Relaxed structures: La2RhPtZn4

One point defect at a time was put into La2RhPtZn4: La vacancy (17-fold site); La vacancy (13-fold site); Pt vacancy. The perfect cell has 32 atoms. Its lattice was held, and the atoms relaxed.

La2RhPtZn4 (Amm2), relaxed in r2SCAN:
{"group": "Amm2", "cell": {"a": 7.742, "b": 4.119, "c": 10.011}, "sites": [["La", "2a", 0, 0, 0.9965], ["La", "2b", 0.5, 0, 0.8711], ["Pt", "2b", 0.5, 0, 0.1522], ["Rh", "2a", 0, 0, 0.7287], ["Zn", "4c", 0.1962, 0, 0.281], ["Zn", "4c", 0.2956, 0, 0.5933]]}

La2RhPtZn4 (Amm2), relaxed in PBEsol (doubtful: it relaxed to a cell whose proportions differ from the given one's by over 8%):
{"group": "Amm2", "cell": {"a": 7.292, "b": 4.26, "c": 9.851}, "sites": [["La", "2a", 0, 0, 0.003], ["La", "2b", 0.5, 0, 0.8651], ["Pt", "2b", 0.5, 0, 0.149], ["Rh", "2a", 0, 0, 0.7309], ["Zn", "4c", 0.191, 0, 0.2916], ["Zn", "4c", 0.302, 0, 0.5829]]}

A neutral La vacancy (17-fold site) in La2RhPtZn4 (Amm2), 32-atom cell, relaxed in r2SCAN:
{"group": "Cmm2", "cell": {"a": 8.239, "b": 15.484, "c": 10.011}, "sites": [["La", "2b", 0, 0.5, 0.0044], ["La", "4c", 0.25, 0.25, 0.3661], ["La", "4d", 0.2417, 0, 0.5003], ["La", "4e", 0, 0.2529, 0.8723], ["Pt", "4c", 0.25, 0.25, 0.6514], ["Pt", "4e", 0, 0.255, 0.1509], ["Rh", "2a", 0, 0, 0.7203], ["Rh", "2b", 0, 0.5, 0.7348], ["Rh", "4d", 0.2429, 0.5, 0.2341], ["Zn", "4e", 0, 0.0925, 0.2462], ["Zn", "4e", 0, 0.1496, 0.6019], ["Zn", "4e", 0, 0.3538, 0.5924], ["Zn", "4e", 0, 0.4022, 0.292], ["Zn", "8f", 0.2399, 0.143, 0.0857], ["Zn", "8f", 0.2448, 0.0953, 0.7921]]}

A neutral La vacancy (17-fold site) in La2RhPtZn4 (Amm2), 32-atom cell, relaxed in PBEsol (doubtful: it relaxed to a cell whose proportions differ from the given one's by over 8%):
{"group": "Cmm2", "cell": {"a": 8.519, "b": 14.584, "c": 9.851}, "sites": [["La", "2b", 0, 0.5, 0.9845], ["La", "4c", 0.25, 0.25, 0.6399], ["La", "4d", 0.2368, 0, 0.4928], ["La", "4e", 0, 0.2539, 0.1327], ["Pt", "4c", 0.25, 0.25, 0.3511], ["Pt", "4e", 0, 0.2636, 0.8515], ["Rh", "2a", 0, 0, 0.2785], ["Rh", "2b", 0, 0.5, 0.26], ["Rh", "4d", 0.2448, 0.5, 0.7649], ["Zn", "4e", 0, 0.0932, 0.7526], ["Zn", "4e", 0, 0.1546, 0.4085], ["Zn", "4e", 0, 0.352, 0.4177], ["Zn", "4e", 0, 0.4078, 0.6897], ["Zn", "8f", 0.2323, 0.1452, 0.9232], ["Zn", "8f", 0.2438, 0.0933, 0.1989]]}

A neutral La vacancy (13-fold site) in La2RhPtZn4 (Amm2), 32-atom cell, relaxed in r2SCAN:
{"group": "Cmm2", "cell": {"a": 8.239, "b": 15.484, "c": 10.011}, "sites": [["La", "2a", 0, 0, 0.8656], ["La", "4c", 0.25, 0.25, 0.5018], ["La", "4d", 0.2409, 0.5, 0.3668], ["La", "4e", 0, 0.2494, 0.9937], ["Pt", "2a", 0, 0, 0.1503], ["Pt", "2b", 0, 0.5, 0.1389], ["Pt", "4d", 0.2496, 0.5, 0.6503], ["Rh", "4c", 0.25, 0.25, 0.2294], ["Rh", "4e", 0, 0.2428, 0.73], ["Zn", "4e", 0, 0.0981, 0.5848], ["Zn", "4e", 0, 0.1503, 0.2827], ["Zn", "4e", 0, 0.3474, 0.2702], ["Zn", "4e", 0, 0.4005, 0.6281], ["Zn", "8f", 0.241, 0.3522, 0.7875], ["Zn", "8f", 0.2489, 0.3992, 0.0853]]}

A neutral La vacancy (13-fold site) in La2RhPtZn4 (Amm2), 32-atom cell, relaxed in PBEsol (doubtful: it relaxed to a cell whose proportions differ from the given one's by over 8%):
{"group": "Cmm2", "cell": {"a": 8.519, "b": 14.584, "c": 9.851}, "sites": [["La", "2b", 0, 0.5, 0.1439], ["La", "4c", 0.25, 0.25, 0.492], ["La", "4d", 0.2406, 0, 0.6402], ["La", "4e", 0, 0.2528, 0.0007], ["Pt", "2a", 0, 0, 0.8624], ["Pt", "2b", 0, 0.5, 0.8557], ["Pt", "4d", 0.2482, 0.5, 0.3533], ["Rh", "4c", 0.25, 0.25, 0.7687], ["Rh", "4e", 0, 0.2636, 0.2683], ["Zn", "4e", 0, 0.0972, 0.3662], ["Zn", "4e", 0, 0.1562, 0.7223], ["Zn", "4e", 0, 0.3477, 0.7075], ["Zn", "4e", 0, 0.4059, 0.4321], ["Zn", "8f", 0.235, 0.1501, 0.2034], ["Zn", "8f", 0.247, 0.0979, 0.925]]}

A neutral Pt vacancy in La2RhPtZn4 (Amm2), 32-atom cell, relaxed in r2SCAN:
{"group": "Cmm2", "cell": {"a": 8.239, "b": 15.484, "c": 10.011}, "sites": [["La", "2a", 0, 0, 0.8688], ["La", "2b", 0, 0.5, 0.8907], ["La", "4c", 0.25, 0.25, 0.4948], ["La", "4d", 0.2435, 0.5, 0.3708], ["La", "4e", 0, 0.2471, 0.9953], ["Pt", "2a", 0, 0, 0.1509], ["Pt", "4d", 0.2461, 0.5, 0.6551], ["Rh", "4c", 0.25, 0.25, 0.2292], ["Rh", "4e", 0, 0.2461, 0.727], ["Zn", "4e", 0, 0.099, 0.5883], ["Zn", "4e", 0, 0.1498, 0.2826], ["Zn", "4e", 0, 0.3496, 0.2695], ["Zn", "4e", 0, 0.3979, 0.6019], ["Zn", "8f", 0.2453, 0.3485, 0.7804], ["Zn", "8f", 0.2485, 0.3987, 0.0943]]}

A neutral Pt vacancy in La2RhPtZn4 (Amm2), 32-atom cell, relaxed in PBEsol (doubtful: it relaxed to a cell whose proportions differ from the given one's by over 8%):
{"group": "Cmm2", "cell": {"a": 8.519, "b": 14.584, "c": 9.851}, "sites": [["La", "2a", 0, 0, 0.1165], ["La", "2b", 0, 0.5, 0.1379], ["La", "4c", 0.25, 0.25, 0.4993], ["La", "4d", 0.2437, 0, 0.6347], ["La", "4e", 0, 0.2556, 0.9989], ["Pt", "2b", 0, 0.5, 0.853], ["Pt", "4d", 0.2483, 0, 0.349], ["Rh", "4c", 0.25, 0.25, 0.7698], ["Rh", "4e", 0, 0.2556, 0.2705], ["Zn", "4e", 0, 0.0993, 0.4062], ["Zn", "4e", 0, 0.1532, 0.7206], ["Zn", "4e", 0, 0.3478, 0.7078], ["Zn", "4e", 0, 0.4039, 0.4229], ["Zn", "8f", 0.2431, 0.154, 0.2097], ["Zn", "8f", 0.2451, 0.0978, 0.9141]]}
